Relaxed structures: Ga4Al2NP5

One point defect at a time was put into Ga4Al2NP5: Al vacancy (site 2 of 2); Ga vacancy (site 1 of 4); Ga interstitial. The perfect cell has 36 atoms. Its lattice was held, and the atoms relaxed.

Ga4Al2NP5 (P3m1), relaxed in PBEsol:
{"group": "P3m1", "cell": {"a": 3.747, "c": 18.506}, "sites": [["Al", "1a", 0, 0, 0.8306], ["Al", "1b", "1/3", "2/3", 0.6563], ["Ga", "1a", 0, 0, 0.1766], ["Ga", "1a", 0, 0, 0.4813], ["Ga", "1b", "1/3", "2/3", 0.0038], ["Ga", "1b", "1/3", "2/3", 0.3491], ["N", "1a", 0, 0, 0.3757], ["P", "1a", 0, 0, 0.0492], ["P", "1a", 0, 0, 0.7028], ["P", "1b", "1/3", "2/3", 0.2213], ["P", "1b", "1/3", "2/3", 0.5286], ["P", "1b", "1/3", "2/3", 0.8768]]}

Ga4Al2NP5 (P3m1), relaxed in r2SCAN:
{"group": "P3m1", "cell": {"a": 3.757, "c": 18.51}, "sites": [["Al", "1a", 0, 0, 0.8307], ["Al", "1b", "1/3", "2/3", 0.6567], ["Ga", "1a", 0, 0, 0.1765], ["Ga", "1a", 0, 0, 0.4818], ["Ga", "1b", "1/3", "2/3", 0.0038], ["Ga", "1b", "1/3", "2/3", 0.3486], ["N", "1a", 0, 0, 0.3761], ["P", "1a", 0, 0, 0.049], ["P", "1a", 0, 0, 0.7027], ["P", "1b", "1/3", "2/3", 0.221], ["P", "1b", "1/3", "2/3", 0.5287], ["P", "1b", "1/3", "2/3", 0.8764]]}

A neutral Al vacancy (site 2 of 2) in Ga4Al2NP5 (P3m1), 36-atom cell, spin-polarized, relaxed in PBEsol:
{"group": "P31m", "cell": {"a": 6.489, "c": 18.506}, "sites": [["Al", "2b", "1/3", "2/3", 0.3384], ["Al", "3c", 0, 0.328, 0.1744], ["Ga", "1a", 0, 0, 0.6454], ["Ga", "1a", 0, 0, 0.996], ["Ga", "2b", "1/3", "2/3", 0.6496], ["Ga", "2b", "1/3", "2/3", 0.9993], ["Ga", "3c", 0, 0.3323, 0.517], ["Ga", "3c", 0, 0.3324, 0.8232], ["N", "3c", 0, 0.3404, 0.6233], ["P", "1a", 0, 0, 0.1218], ["P", "1a", 0, 0, 0.4695], ["P", "1a", 0, 0, 0.7761], ["P", "2b", "1/3", "2/3", 0.1269], ["P", "2b", "1/3", "2/3", 0.4678], ["P", "2b", "1/3", "2/3", 0.7783], ["P", "3c", 0, 0.2871, 0.3014], ["P", "3c", 0, 0.3348, 0.9511]]}

A neutral Al vacancy (site 2 of 2) in Ga4Al2NP5 (P3m1), 36-atom cell, spin-polarized, relaxed in r2SCAN:
{"group": "P31m", "cell": {"a": 6.507, "c": 18.51}, "sites": [["Al", "2b", "1/3", "2/3", 0.3376], ["Al", "3c", 0, 0.3297, 0.1726], ["Ga", "1a", 0, 0, 0.6464], ["Ga", "1a", 0, 0, 0.9964], ["Ga", "2b", "1/3", "2/3", 0.6509], ["Ga", "2b", "1/3", "2/3", 0.9981], ["Ga", "3c", 0, 0.3324, 0.8231], ["Ga", "3c", 0, 0.3463, 0.5173], ["N", "3c", 0, 0.3461, 0.6233], ["P", "1a", 0, 0, 0.1221], ["P", "1a", 0, 0, 0.4859], ["P", "1a", 0, 0, 0.776], ["P", "2b", "1/3", "2/3", 0.1254], ["P", "2b", "1/3", "2/3", 0.4668], ["P", "2b", "1/3", "2/3", 0.7787], ["P", "3c", 0, 0.3002, 0.2993], ["P", "3c", 0, 0.3338, 0.9506]]}

A neutral Ga vacancy (site 1 of 4) in Ga4Al2NP5 (P3m1), 36-atom cell, spin-polarized, relaxed in PBEsol:
{"group": "P31m", "cell": {"a": 6.489, "c": 18.506}, "sites": [["Al", "1a", 0, 0, 0.3428], ["Al", "2b", "1/3", "2/3", 0.3404], ["Al", "3c", 0, 0.3187, 0.1648], ["Ga", "1a", 0, 0, 0.6516], ["Ga", "2b", "1/3", "2/3", 0.6543], ["Ga", "2b", "1/3", "2/3", 0.9938], ["Ga", "3c", 0, 0.3285, 0.8296], ["Ga", "3c", 0, 0.3352, 0.5196], ["N", "3c", 0, 0.3353, 0.6252], ["P", "1a", 0, 0, 0.1067], ["P", "1a", 0, 0, 0.4717], ["P", "1a", 0, 0, 0.7784], ["P", "2b", "1/3", "2/3", 0.1219], ["P", "2b", "1/3", "2/3", 0.4697], ["P", "2b", "1/3", "2/3", 0.7834], ["P", "3c", 0, 0.2877, 0.9562], ["P", "3c", 0, 0.3312, 0.2944]]}

A neutral Ga vacancy (site 1 of 4) in Ga4Al2NP5 (P3m1), 36-atom cell, spin-polarized, relaxed in r2SCAN (doubtful):
{"group": "P31m", "cell": {"a": 6.507, "c": 18.51}, "sites": [["Al", "1a", 0, 0, 0.3416], ["Al", "2b", "1/3", "2/3", 0.3419], ["Al", "3c", 0, 0.3401, 0.1666], ["Ga", "1a", 0, 0, 0.6521], ["Ga", "2b", "1/3", "2/3", 0.6538], ["Ga", "2b", "1/3", "2/3", 0.9909], ["Ga", "3c", 0, 0.3298, 0.8275], ["Ga", "3c", 0, 0.3338, 0.519], ["N", "3c", 0, 0.3343, 0.6241], ["P", "1a", 0, 0, 0.1291], ["P", "1a", 0, 0, 0.4702], ["P", "1a", 0, 0, 0.7782], ["P", "2b", "1/3", "2/3", 0.1198], ["P", "2b", "1/3", "2/3", 0.4702], ["P", "2b", "1/3", "2/3", 0.7817], ["P", "3c", 0, 0.2987, 0.9537], ["P", "3c", 0, 0.3337, 0.2957]]}

A neutral Ga interstitial in Ga4Al2NP5 (P3m1), 36-atom cell, relaxed in PBEsol (doubtful: a reported test of magnetic order or of stability may not show what is said of it):
37
Lattice="5.6198 3.2446 0 5.6198 -3.2446 0 0 0 -18.5055" pbc="T T T"
P 1.932 1.041 -16.161
P 5.672 1.042 -16.169
P 9.425 1.04 -16.159
Al 3.805 -0.038 -15.312
Al 7.537 -0.037 -15.306
Al 5.677 3.197 -15.302
P 3.771 -0.027 -12.953
P 7.46 -0.024 -12.935
P 5.641 3.174 -12.932
Al 9.373 1.038 -12.158
Al 1.89 1.047 -12.111
Al 5.597 1.037 -11.978
P 9.328 1.016 -9.81
P 1.883 1.055 -9.751
P 5.501 1.035 -9.567
Ga 5.612 -3.191 -8.905
Ga 7.462 -0.024 -8.906
Ga 3.599 -0.176 -8.768
N 5.763 -2.893 -6.962
N 7.518 0.184 -6.972
N 3.279 -0.666 -6.871
Ga 9.453 0.612 -6.368
Ga 6.976 2.073 -6.427
Ga 6.508 -1.233 -6.086
Ga 3.802 1.051 -6.07
P 5.867 1.043 -4.326
P 1.989 1.09 -4.123
P 3.919 -2.245 -4.039
Ga 3.947 -0.038 -3.273
Ga 7.638 -0.023 -3.158
Ga 5.775 3.133 -3.206
P 0.11 -0.048 -0.852
P 3.856 -0.032 -0.895
P 7.588 -0.035 -0.822
Ga 3.854 -2.197 -0.02
Ga 1.979 1.036 -0.014
Ga 5.709 1.046 -0.002

A neutral Ga interstitial in Ga4Al2NP5 (P3m1), 36-atom cell, relaxed in r2SCAN:
37
Lattice="5.6348 3.2533 0 5.6348 -3.2533 0 0 0 -18.5101" pbc="T T T"
P 1.938 1.045 -16.157
P 5.687 1.047 -16.164
P 9.45 1.046 -16.154
Al 3.814 -0.036 -15.314
Al 7.557 -0.036 -15.311
Al 5.691 3.208 -15.308
P 3.778 -0.033 -12.952
P 7.486 -0.031 -12.937
P 5.655 3.184 -12.935
Al 9.398 1.036 -12.16
Al 1.895 1.045 -12.114
Al 5.614 1.038 -11.999
P 9.352 1.01 -9.812
P 1.883 1.051 -9.753
P 5.519 1.033 -9.583
Ga 5.626 -3.206 -8.907
Ga 7.479 -0.029 -8.913
Ga 3.608 -0.185 -8.781
N 5.783 -2.903 -6.965
N 7.531 0.181 -6.98
N 3.281 -0.673 -6.879
Ga 9.479 0.596 -6.363
Ga 6.995 2.066 -6.437
Ga 6.538 -1.246 -6.099
Ga 3.805 1.04 -6.099
P 5.885 1.063 -4.302
P 1.997 1.109 -4.12
P 3.927 -2.245 -4.03
Ga 3.956 -0.032 -3.273
Ga 7.66 -0.011 -3.156
Ga 5.793 3.159 -3.205
P 3.867 -0.026 -0.888
P 0.111 -0.041 -0.846
P 7.609 -0.029 -0.817
Ga 3.864 -2.196 -0.017
Ga 1.985 1.046 -0.012
Ga 5.726 1.054 0
